Crystal record: Ge2ZrF8 (C2/m)

The starting structure is a calculated one from the Alexandria database (agm005952606).

We optimised the atoms and lattice with plane-wave r2SCAN+rVV10 in our DFT code, keeping the symmetry. We then ran the hybrid HSE06 (our DFT code) and the hybrid HISS (our DFT code) on the result. For comparison we relaxed it with rVV10 (our DFT code).

Computing times, on virtual CPUs of a shared AMD EPYC server
Method | k-points | One run
r2SCAN+rVV10 (our DFT code) | 4×4×5 | 32 s on 1 CPU
r2SCAN+rVV10 (VASP) | 4×4×5 | not given
rVV10 (our DFT code) | 4×4×5 | 22 s on 1 CPU
r2SCAN+rVV10 (VASP, second run) | 4×4×5 | not given
HSE06 (our DFT code) | 3×3×3 | 40 s on 1 CPU
HISS (our DFT code) | 3×3×3 | 44 s on 1 CPU
One run is the wall time to compute the 11-atom cell from scratch, at fixed geometry with those k-points, plus any analysis of its bands, orbitals and charges, which differs between methods. Semilocal runs correct the energies, forces and stresses of HSE06 (our DFT code) and HISS (our DFT code) for a coarse k-mesh, and a single run's time leaves them out.

HISS is a doubly range-separated hybrid on PBE, with exact exchange only at middle range. The HSE06 k-mesh is coarse, which can put its gap about 0.05 eV off.

The crystal is monoclinic (C2/m). Its primitive cell in extended XYZ format, in Å:
11
Lattice="4.6128 -3.6312 0.0877 4.6128 3.6312 0.0877 -1.3453 0 4.9187" pbc="T T T"
F 0.23 0 3.626
F 7.651 0 1.468
F 3.429 0 0.478
F 4.451 0 4.616
F 5.503 -2.199 1.184
F 2.377 2.199 3.91
F 2.377 -2.199 3.91
F 5.503 2.199 1.184
Ge 2.326 0 3.58
Ge 5.555 0 1.514
Zr 0 0 0

Zr has 6 F at 2.01 to 2.04 Å; Ge has 5 F at 1.83 to 2.36 Å.

Property | Method and value
Band gap (eV) | r2SCAN+rVV10 gives 4.70, HSE06 gives 5.65, rVV10 gives 4.23, HISS gives 6.31
Formation energy (eV/atom) | r2SCAN+rVV10 gives −2.994, rVV10 gives −2.947
Volume per atom (Å³) | r2SCAN+rVV10 gives 15.06, rVV10 gives 15.64
Harmonic-mean hole mass (m_e) | rVV10 gives 1.37
Highest TO phonon at Γ (cm⁻¹) | rVV10 gives 566

In r2SCAN+rVV10 the gap is indirect; the valence edge is mainly Ge s and F p; the conduction edge is mainly Zr d.

At 0 K, rVV10 finds almost no stiffness against one strain.